Relaxed structures: Ba3Hf2TiO9

In Ba3Hf2TiO9, every Ti atom was replaced by Zr or Sn. Each began in the structure of Ba3Hf2TiO9, and the atoms and the lattice relaxed within its symmetry.

Ba3Hf2TiO9 (P-3m1), relaxed in PBEsol (GPAW):
{"group": "P-3m1", "cell": {"a": 5.802, "c": 7.112}, "sites": [["Ba", "1a", 0, 0, 0], ["Ba", "2d", "1/3", "2/3", 0.6641], ["Hf", "2d", "1/3", "2/3", 0.172], ["O", "3e", 0, 0.5, 0], ["O", "6i", 0.1619, 0.3238, 0.3396], ["Ti", "1b", 0, 0, 0.5]]}

Ba3Hf2ZrO9 (P-3m1), relaxed in PBEsol (GPAW):
{"group": "P-3m1", "cell": {"a": 5.9, "c": 7.226}, "sites": [["Ba", "1a", 0, 0, 0], ["Ba", "2d", "1/3", "2/3", 0.6664], ["Hf", "2d", "1/3", "2/3", 0.1662], ["O", "3e", 0, 0.5, 0], ["O", "6i", 0.1669, 0.3338, 0.3331], ["Zr", "1b", 0, 0, 0.5]]}
